Relaxed structures: Cd3Zn3SSe5

One point defect at a time was put into Cd3Zn3SSe5: Se vacancy (site 2 of 5); S interstitial. The perfect cell has 24 atoms. Its lattice was held, and the atoms relaxed.

Cd3Zn3SSe5 (P1), relaxed in HSE06 (VASP):
24
Lattice="0.0003 -4.1396 6.7835 -0.0003 -4.1396 -6.7835 10.8543 2.0698 0.0005" pbc="T T T"
Se 2.28 -4.139 -5.869
Cd 6.046 -2.072 -3.483
Zn 2.308 -4.139 -3.375
Zn 9.759 -4.139 -3.363
Se 4.661 -4.141 -2.623
Se 8.573 -2.069 -2.647
Se 1.218 -6.209 -2.477
Se 1.218 -2.069 -2.477
Zn 1.206 -6.208 0.028
Cd 8.468 -6.209 0
Cd 4.776 -4.141 0.023
Zn 1.206 -2.068 0.028
Cd 8.468 -2.07 0
Cd 4.776 -0.002 0.023
S 6.048 -6.211 0.761
S 6.048 -2.071 0.761
Se 2.28 -4.139 0.915
Se 9.782 -4.139 0.948
Se 9.782 0 0.948
Cd 6.046 -2.072 3.3
Zn 2.308 -4.139 3.409
Zn 9.759 -4.139 3.42
Se 8.573 -2.069 4.136
Se 4.661 -4.141 4.16

Cd3Zn3SSe5 (P1), relaxed in PBEsol (VASP):
24
Lattice="0.0003 -4.0962 6.7222 -0.0003 -4.0962 -6.7222 10.744 2.0481 0.0004" pbc="T T T"
Se 2.252 -4.097 -5.812
Cd 5.985 -2.047 -3.455
Zn 2.276 -4.096 -3.346
Zn 9.661 -4.096 -3.329
Se 4.602 -4.095 -2.6
Se 8.489 -2.048 -2.627
Se 1.206 -6.144 -2.451
Se 1.206 -2.048 -2.451
Zn 1.199 -6.145 0.024
Cd 8.385 -6.145 -0.004
Cd 4.726 -4.096 0.023
Zn 1.199 -2.049 0.024
Cd 8.385 -2.049 -0.004
Cd 4.726 0 0.023
S 5.99 -6.144 0.751
S 5.99 -2.048 0.751
Se 2.252 -4.097 0.91
Se 9.692 -4.097 0.947
Se 9.692 -0.001 0.947
Cd 5.985 -2.047 3.267
Zn 2.276 -4.096 3.376
Zn 9.661 -4.096 3.393
Se 4.603 -4.095 4.122
Se 8.489 -2.048 4.095

Cd3Zn3SSe5 (P1), relaxed in r2SCAN (VASP):
24
Lattice="0.0001 -4.122 6.7606 -0.0001 -4.122 -6.7606 10.8249 2.061 0.0002" pbc="T T T"
Se 2.262 -4.124 -5.844
Cd 6.034 -2.059 -3.465
Zn 2.292 -4.122 -3.365
Zn 9.741 -4.125 -3.358
Se 4.631 -4.12 -2.616
Se 8.563 -2.063 -2.646
Se 1.214 -6.183 -2.465
Se 1.214 -2.061 -2.465
Zn 1.203 -6.185 0.023
Cd 8.451 -6.182 -0.004
Cd 4.753 -4.12 0.028
Zn 1.203 -2.063 0.023
Cd 8.451 -2.06 -0.004
Cd 4.753 0.002 0.028
S 6.037 -6.181 0.757
S 6.037 -2.059 0.757
Se 2.262 -4.124 0.917
Se 9.769 -4.122 0.95
Se 9.769 0 0.95
Cd 6.034 -2.059 3.295
Zn 2.292 -4.122 3.395
Zn 9.741 -4.125 3.403
Se 4.631 -4.12 4.145
Se 8.563 -2.063 4.114

A neutral Se vacancy (site 2 of 5) in Cd3Zn3SSe5 (P1), 24-atom cell, relaxed in HSE06 (VASP):
23
Lattice="0.0003 -4.1396 6.7835 -0.0003 -4.1396 -6.7835 10.8543 2.0698 0.0005" pbc="T T T"
Se 2.236 -4.134 -5.864
Zn 2.347 -4.128 -3.377
Cd 6.51 -2.073 -3.095
Se 1.194 -6.209 -2.491
Se 4.665 -4.076 -2.537
Se 1.17 -2.076 -2.485
Cd 8.196 -2.071 -0.807
Zn 1.137 -6.209 0.057
Cd 4.822 -4.177 0.126
Zn 1.153 -2.074 0.064
Cd 4.809 0.039 0.136
Cd 8.441 -6.217 0.178
Se 9.656 -3.973 0.811
S 6.054 -2.066 0.804
Se 9.669 -0.172 0.813
Se 2.266 -4.149 0.933
S 6.079 -6.211 1.062
Zn 9.891 -3.739 3.203
Zn 9.913 -0.403 3.204
Cd 5.902 -2.055 3.308
Zn 2.392 -4.157 3.437
Se 8.475 -2.063 4.241
Se 4.699 -4.189 4.257

A neutral Se vacancy (site 2 of 5) in Cd3Zn3SSe5 (P1), 24-atom cell, relaxed in PBEsol (VASP):
23
Lattice="0.0003 -4.0962 6.7222 -0.0003 -4.0962 -6.7222 10.744 2.0481 0.0004" pbc="T T T"
Se 2.211 -4.092 -5.808
Zn 2.315 -4.087 -3.346
Cd 6.47 -2.05 -3.071
Se 1.184 -6.145 -2.462
Se 4.618 -4.016 -2.519
Se 1.152 -2.06 -2.457
Cd 8.136 -2.046 -0.825
Zn 1.127 -6.143 0.057
Cd 4.782 -4.131 0.124
Zn 1.14 -2.053 0.062
Cd 4.761 0.039 0.133
Cd 8.364 -6.151 0.189
Se 9.555 -3.91 0.8
S 6.024 -2.041 0.781
Se 9.569 -0.191 0.804
Se 2.247 -4.105 0.924
S 6.018 -6.146 1.067
Zn 9.774 -3.699 3.184
Zn 9.8 -0.401 3.186
Cd 5.828 -2.034 3.267
Zn 2.351 -4.118 3.404
Se 4.646 -4.161 4.212
Se 8.366 -2.04 4.219

A neutral Se vacancy (site 2 of 5) in Cd3Zn3SSe5 (P1), 24-atom cell, relaxed in r2SCAN (VASP):
23
Lattice="0.0001 -4.122 6.7606 -0.0001 -4.122 -6.7606 10.8249 2.061 0.0002" pbc="T T T"
Se 2.22 -4.111 -5.84
Zn 2.337 -4.106 -3.367
Cd 6.527 -2.069 -3.083
Se 1.186 -6.176 -2.476
Se 4.642 -4.05 -2.536
Se 1.158 -2.069 -2.47
Cd 8.197 -2.065 -0.826
Zn 1.135 -6.172 0.06
Cd 4.806 -4.159 0.125
Zn 1.147 -2.056 0.066
Cd 4.79 0.036 0.132
Cd 8.419 -6.194 0.177
Se 9.636 -3.954 0.813
S 6.062 -2.058 0.791
Se 9.649 -0.179 0.818
Se 2.254 -4.124 0.937
S 6.062 -6.187 1.065
Zn 9.867 -3.718 3.191
Zn 9.891 -0.413 3.195
Cd 5.873 -2.052 3.292
Zn 2.368 -4.137 3.432
Se 4.669 -4.188 4.233
Se 8.449 -2.057 4.225

A neutral S interstitial in Cd3Zn3SSe5 (P1), 24-atom cell, relaxed in HSE06 (VASP):
25
Lattice="0.0003 -4.1396 6.7835 -0.0003 -4.1396 -6.7835 10.8543 2.0698 0.0005" pbc="T T T"
Se 2.253 -4.142 -5.924
Zn 2.3 -4.095 -3.455
Cd 6.123 -2.172 -3.454
Zn 9.858 -4.072 -3.308
Se 4.597 -4.174 -2.708
Se 8.652 -1.956 -2.655
Se 1.337 -6.146 -2.494
Se 1.296 -2.093 -2.459
Se 7.555 -5.252 -2.436
Cd 4.77 -4.328 -0.093
Zn 1.224 -6.188 -0.012
Zn 1.208 -2.108 0.036
Cd 8.444 -2.081 -0.021
Cd 4.751 -0.032 -0.013
Cd 8.519 -6.263 0.219
S 5.985 -2.183 0.548
S 6.059 -6.317 0.8
Se 2.311 -4.157 0.913
Se 9.807 -4.11 0.939
Se 9.811 -0.102 1.042
Cd 5.654 -2.247 3.002
Zn 2.284 -4.155 3.399
Zn 9.877 -4.155 3.37
Se 4.617 -4.29 4.139
S 9.538 -2.181 4.518

A neutral S interstitial in Cd3Zn3SSe5 (P1), 24-atom cell, relaxed in PBEsol (VASP):
25
Lattice="0.0003 -4.0962 6.7222 -0.0003 -4.0962 -6.7222 10.744 2.0481 0.0004" pbc="T T T"
Se 2.218 -4.09 -5.875
Zn 2.252 -4.046 -3.436
Cd 6.057 -2.155 -3.424
Zn 9.72 -4.045 -3.25
Se 4.539 -4.149 -2.704
Se 8.567 -1.915 -2.652
Se 1.308 -6.071 -2.47
Se 7.447 -5.146 -2.407
Se 1.286 -2.056 -2.429
Cd 4.728 -4.31 -0.11
Zn 1.21 -6.11 -0.016
Zn 1.204 -2.09 0.038
Cd 8.353 -2.061 -0.048
Cd 4.699 -0.03 -0.007
Cd 8.469 -6.229 0.247
S 5.92 -2.171 0.508
S 6.022 -6.261 0.786
Se 2.3 -4.113 0.909
Se 9.712 -4.058 0.937
Se 9.735 -0.144 1.062
Cd 5.625 -2.246 2.944
Zn 9.775 -4.077 3.344
Zn 2.255 -4.09 3.369
Se 4.564 -4.245 4.103
S 9.451 -2.161 4.533

A neutral S interstitial in Cd3Zn3SSe5 (P1), 24-atom cell, relaxed in r2SCAN (VASP):
25
Lattice="0.0001 -4.122 6.7606 -0.0001 -4.122 -6.7606 10.8249 2.061 0.0002" pbc="T T T"
Se 2.228 -4.117 -5.902
Zn 2.281 -4.067 -3.448
Cd 6.12 -2.171 -3.413
Zn 9.826 -4.054 -3.277
Se 4.566 -4.17 -2.716
Se 8.651 -1.93 -2.649
Se 1.333 -6.108 -2.483
Se 7.526 -5.228 -2.436
Se 1.302 -2.076 -2.44
Cd 4.744 -4.341 -0.105
Zn 1.219 -6.151 -0.02
Zn 1.2 -2.099 0.044
Cd 8.429 -2.061 -0.02
Cd 4.724 -0.035 -0.004
Cd 8.493 -6.243 0.213
S 5.968 -2.19 0.509
S 6.044 -6.302 0.816
Se 2.298 -4.136 0.92
Se 9.789 -4.092 0.934
Se 9.796 -0.1 1.06
Cd 5.645 -2.253 2.96
Zn 9.872 -4.128 3.347
Zn 2.279 -4.122 3.393
Se 4.597 -4.272 4.128
S 9.526 -2.178 4.5
